Computed properties of V6As5P (P-62m)

This crystal was modelled from VP (P63/mmc) by replacing 83.3% of the P by As in an ordered pattern.

Structure relaxed by PBEsol in the program GPAW. Also run on that structure: LAK (VASP). Relaxed separately: the machine-learned potential PET-OMat-S.

Computing times, on virtual CPUs of a shared server
Method | k-points | One run
PBEsol (GPAW) | 7×7×5 | 3.2 min on 4 CPUs
LAK (VASP) | 7×7×5 | not given
PET-OMat-S | n/a | under 1 s on 1 CPU
One run is the wall time to compute the 12-atom cell from scratch, at fixed geometry with those k-points, plus any analysis of its bands, orbitals and charges, which differs between methods.

The density of states is a broadened average over interpolated bands, and can be 20% or more from the value at the Fermi level itself. The formation energy's elemental references include orthorhombic P.

{"space_group": "P-62m (No. 189)", "abc_angstrom": [5.56, 5.56, 6.478], "angles": [90, 90, 120], "sites": [["As", "3g", 0, 0.6603, 0.5], ["As", "2c", 0.3333, 0.6667, 0], ["P", "1a", 0, 0, 0], ["V", "6i", 0, 0.3217, 0.2456]]}

Formation energy (eV/atom): PBEsol gives −0.581, PET-OMat-S gives −0.510
Volume per atom (Å³): PBEsol gives 14.45, PET-OMat-S gives 14.99
Bulk modulus (GPa): PET-OMat-S gives 145
Density of states within 0.4 eV of E_F (states/eV per atom): PBEsol gives 0.71, LAK gives 0.65

It has no band gap in PBEsol, and the states at the Fermi level are mainly V d.

At 0 K, PET-OMat-S finds no imaginary vibration at the zone centre.